Relaxed structures: Ta3Nb2

Films of Ta3Nb2 with (001) faces were cut to different thicknesses. Each has the bulk's composition, and bare surfaces. Indices refer to the conventional cell of the ordered crystal (C2/m). On the cubic axes of the simpler crystal in which Nb and Ta aren't told apart, (001) is of the type {310}. The in-plane lattice was held at the bulk's, and all atoms relaxed.

The (001) surface of Ta3Nb2 (C2/m), 5.1 Å film, relaxed in LDA (GPAW):
5
Lattice="3.2481 0 0 -1.624 5.1219 0 0 0 17.109" pbc="T T F"
Nb 0 1.084 6.73
Ta 1.624 3.078 7.546
Ta 0 5.107 8.555
Ta 0 2.014 9.563
Nb 1.624 4.008 10.379

The (001) surface of Ta3Nb2 (C2/m), 10.3 Å film, relaxed in LDA (GPAW):
10
Lattice="3.2481 0 0 -1.624 5.1219 0 0 0 22.2514" pbc="T T F"
Nb 0 0.931 6.708
Ta 1.624 2.957 7.5
Ta 0 5.097 8.551
Ta 0 2.051 9.557
Nb 1.624 4.088 10.623
Nb 1.624 0.99 11.628
Ta 0 3.026 12.695
Ta 1.624 5.102 13.7
Ta 1.624 2.12 14.751
Nb 0 4.146 15.544

The (001) surface of Ta3Nb2 (C2/m), 15.4 Å film, relaxed in LDA (GPAW):
15
Lattice="3.2481 0 0 -1.624 5.1219 0 0 0 27.3938" pbc="T T F"
Nb 0 0.904 6.711
Ta 1.624 2.949 7.5
Ta 0 5.094 8.552
Ta 0 2.051 9.551
Nb 1.624 4.095 10.639
Nb 1.624 0.987 11.646
Ta 0 3.017 12.657
Ta 1.624 5.092 13.697
Ta 1.624 2.046 14.737
Nb 0 4.075 15.748
Nb 0 0.967 16.755
Ta 1.624 3.011 17.843
Ta 0 5.091 18.842
Ta 0 2.113 19.894
Nb 1.624 4.158 20.683
